Relaxed structures: MgZnO2

In MgZnO2, every Mg atom was replaced by Ca or Cd. Each began in the structure of MgZnO2, and the atoms and the lattice relaxed within its symmetry.

MgZnO2 (I41/amd), relaxed in PBE+D3(BJ) (VASP):
{"group": "I4_1/amd", "origin": 2, "cell": {"a": 4.244, "c": 8.549}, "sites": [["Mg", "4b", 0, 0.25, 0.375], ["O", "8e", 0, 0.25, 0.1302], ["Zn", "4a", 0, 0.25, 0.875]]}

MgZnO2 (I41/amd), relaxed in optB88-vdW (SIESTA):
{"group": "I4_1/amd", "origin": 2, "cell": {"a": 4.278, "c": 8.579}, "sites": [["Mg", "4b", 0, 0.25, 0.375], ["O", "8e", 0, 0.25, 0.1288], ["Zn", "4a", 0, 0.25, 0.875]]}

CaZnO2 (I41/amd), unstable to distortion according to a learned potential, relaxed in PBE+D3(BJ) (VASP):
{"group": "I4_1/amd", "origin": 2, "cell": {"a": 4.676, "c": 8.685}, "sites": [["Ca", "4b", 0, 0.25, 0.375], ["O", "8e", 0, 0.25, 0.1075], ["Zn", "4a", 0, 0.25, 0.875]]}

CaZnO2 (I41/amd), unstable to distortion according to a learned potential, relaxed in optB88-vdW (SIESTA):
{"group": "I4_1/amd", "origin": 2, "cell": {"a": 4.673, "c": 8.76}, "sites": [["Ca", "4b", 0, 0.25, 0.375], ["O", "8e", 0, 0.25, 0.1081], ["Zn", "4a", 0, 0.25, 0.875]]}

CdZnO2 (I41/amd), unstable to distortion according to a learned potential, relaxed in PBEsol (Quantum ESPRESSO):
{"group": "I4_1/amd", "origin": 2, "cell": {"a": 4.552, "c": 8.824}, "sites": [["Cd", "4b", 0, 0.25, 0.375], ["O", "8e", 0, 0.25, 0.1048], ["Zn", "4a", 0, 0.25, 0.875]]}

CdZnO2 (I41/amd), unstable to distortion according to a learned potential, relaxed in optB88-vdW (SIESTA):
{"group": "I4_1/amd", "origin": 2, "cell": {"a": 4.575, "c": 8.953}, "sites": [["Cd", "4b", 0, 0.25, 0.375], ["O", "8e", 0, 0.25, 0.1054], ["Zn", "4a", 0, 0.25, 0.875]]}

CdZnO2 (I41/amd), held on the lattice of MgZnO2, relaxed in PBEsol (Quantum ESPRESSO):
{"group": "I4_1/amd", "origin": 2, "cell": {"a": 4.235, "c": 8.508}, "sites": [["Cd", "4b", 0, 0.25, 0.375], ["O", "8e", 0, 0.25, 0.1052], ["Zn", "4a", 0, 0.25, 0.875]]}

CdZnO2 (I41/amd), held on the lattice of MgZnO2, relaxed in optB88-vdW (SIESTA):
{"group": "I4_1/amd", "origin": 2, "cell": {"a": 4.278, "c": 8.579}, "sites": [["Cd", "4b", 0, 0.25, 0.375], ["O", "8e", 0, 0.25, 0.1058], ["Zn", "4a", 0, 0.25, 0.875]]}
